Relaxed structures: Ge8S3Se5

In Ge8S3Se5, every Ge atom was replaced by Cd or Pb. Each began in the structure of Ge8S3Se5, and the atoms and the lattice relaxed within its symmetry.

Ge8S3Se5 (P2/m), unstable to distortion according to a learned potential, relaxed in LDA (SIESTA):
{"group": "P2/m", "cell": {"a": 6.748, "b": 3.893, "c": 12.92, "beta": 100.05}, "sites": [["Ge", "2m", 0.1167, 0, 0.3718], ["Ge", "2m", 0.3733, 0, 0.1239], ["Ge", "2n", 0.1246, 0.5, 0.877], ["Ge", "2n", 0.3708, 0.5, 0.6309], ["S", "1a", 0, 0, 0], ["S", "2m", 0.2509, 0, 0.7546], ["Se", "1e", 0.5, 0.5, 0], ["Se", "1f", 0, 0.5, 0.5], ["Se", "1g", 0.5, 0, 0.5], ["Se", "2n", 0.2489, 0.5, 0.2489]]}

Cd8S3Se5 (P2/m), unstable to distortion according to a learned potential, relaxed in LDA (SIESTA):
{"group": "P2/m", "cell": {"a": 6.757, "b": 3.894, "c": 12.935, "beta": 100.08}, "sites": [["Cd", "2m", 0.1167, 0, 0.3725], ["Cd", "2m", 0.3721, 0, 0.1243], ["Cd", "2n", 0.1231, 0.5, 0.8774], ["Cd", "2n", 0.3694, 0.5, 0.6311], ["S", "1a", 0, 0, 0], ["S", "2m", 0.2491, 0, 0.7528], ["Se", "1e", 0.5, 0.5, 0], ["Se", "1f", 0, 0.5, 0.5], ["Se", "1g", 0.5, 0, 0.5], ["Se", "2n", 0.2484, 0.5, 0.2483]]}

Pb8S3Se5 (P2/m), relaxed in PBEsol (GPAW):
{"group": "P2/m", "cell": {"a": 7.374, "b": 4.258, "c": 14.124, "beta": 100.01}, "sites": [["Pb", "2m", 0.1186, 0, 0.3727], ["Pb", "2m", 0.3739, 0, 0.1244], ["Pb", "2n", 0.1243, 0.5, 0.8767], ["Pb", "2n", 0.371, 0.5, 0.63], ["S", "1a", 0, 0, 0], ["S", "2m", 0.2512, 0, 0.7541], ["Se", "1e", 0.5, 0.5, 0], ["Se", "1f", 0, 0.5, 0.5], ["Se", "1g", 0.5, 0, 0.5], ["Se", "2n", 0.2498, 0.5, 0.2497]]}

Pb8S3Se5 (P2/m), relaxed in LDA (SIESTA):
{"group": "P2/m", "cell": {"a": 7.365, "b": 4.253, "c": 14.106, "beta": 100.02}, "sites": [["Pb", "2m", 0.1183, 0, 0.3726], ["Pb", "2m", 0.3739, 0, 0.1244], ["Pb", "2n", 0.1242, 0.5, 0.8768], ["Pb", "2n", 0.3708, 0.5, 0.6302], ["S", "1a", 0, 0, 0], ["S", "2m", 0.2512, 0, 0.7542], ["Se", "1e", 0.5, 0.5, 0], ["Se", "1f", 0, 0.5, 0.5], ["Se", "1g", 0.5, 0, 0.5], ["Se", "2n", 0.2497, 0.5, 0.2497]]}
